Relaxed structures: CoNi3Si8

In CoNi3Si8, one Si atom in 16 was replaced by Ge, Sb or Bi. All runs used one cell of 24 atoms, in which the atoms and the lattice relaxed.

Ge substituting for Si in CoNi3Si8 (Pm-3m), 1 in 16, relaxed in PBE (VASP):
{"group": "R3m", "cell": {"a": 7.672, "c": 18.791}, "sites": [["Co", "3a", 0, 0, 0.4996], ["Co", "3a", 0, 0, 0.9984], ["Ge", "3a", 0, 0, 0.1248], ["Ni", "9b", 0.0008, 0.5004, 0], ["Ni", "9b", 0.0059, 0.5029, 0.5007], ["Si", "3a", 0, 0, 0.3759], ["Si", "3a", 0, 0, 0.6239], ["Si", "3a", 0, 0, 0.8763], ["Si", "9b", 0.0026, 0.5013, 0.1252], ["Si", "9b", 0.003, 0.5015, 0.6253], ["Si", "9b", 0.1667, 0.3334, 0.7073], ["Si", "9b", 0.1693, 0.3386, 0.2085]]}

Sb substituting for Si in CoNi3Si8 (Pm-3m), 1 in 16, relaxed in PBE (VASP):
{"group": "R3m", "cell": {"a": 7.757, "c": 18.988}, "sites": [["Co", "3a", 0, 0, 0.4993], ["Co", "3a", 0, 0, 0.9967], ["Ni", "9b", 0.0021, 0.501, 0.9999], ["Ni", "9b", 0.0142, 0.5071, 0.5015], ["Sb", "3a", 0, 0, 0.1259], ["Si", "3a", 0, 0, 0.3758], ["Si", "3a", 0, 0, 0.6242], ["Si", "3a", 0, 0, 0.8769], ["Si", "9b", 0.0027, 0.5014, 0.125], ["Si", "9b", 0.0033, 0.5017, 0.6252], ["Si", "9b", 0.0072, 0.5036, 0.3719], ["Si", "9b", 0.173, 0.3459, 0.2103]]}

Bi substituting for Si in CoNi3Si8 (Pm-3m), 1 in 16, relaxed in PBE (VASP):
{"group": "R3m", "cell": {"a": 7.8, "c": 19.091}, "sites": [["Bi", "3a", 0, 0, 0.1265], ["Co", "3a", 0, 0, 0.4993], ["Co", "3a", 0, 0, 0.9946], ["Ni", "9b", 0.0025, 0.5013, 0.9999], ["Ni", "9b", 0.0213, 0.5106, 0.5021], ["Si", "3a", 0, 0, 0.3759], ["Si", "3a", 0, 0, 0.6244], ["Si", "3a", 0, 0, 0.8773], ["Si", "9b", 0.0028, 0.5014, 0.125], ["Si", "9b", 0.0039, 0.5019, 0.6251], ["Si", "9b", 0.0094, 0.5047, 0.371], ["Si", "9b", 0.1747, 0.3493, 0.211]]}
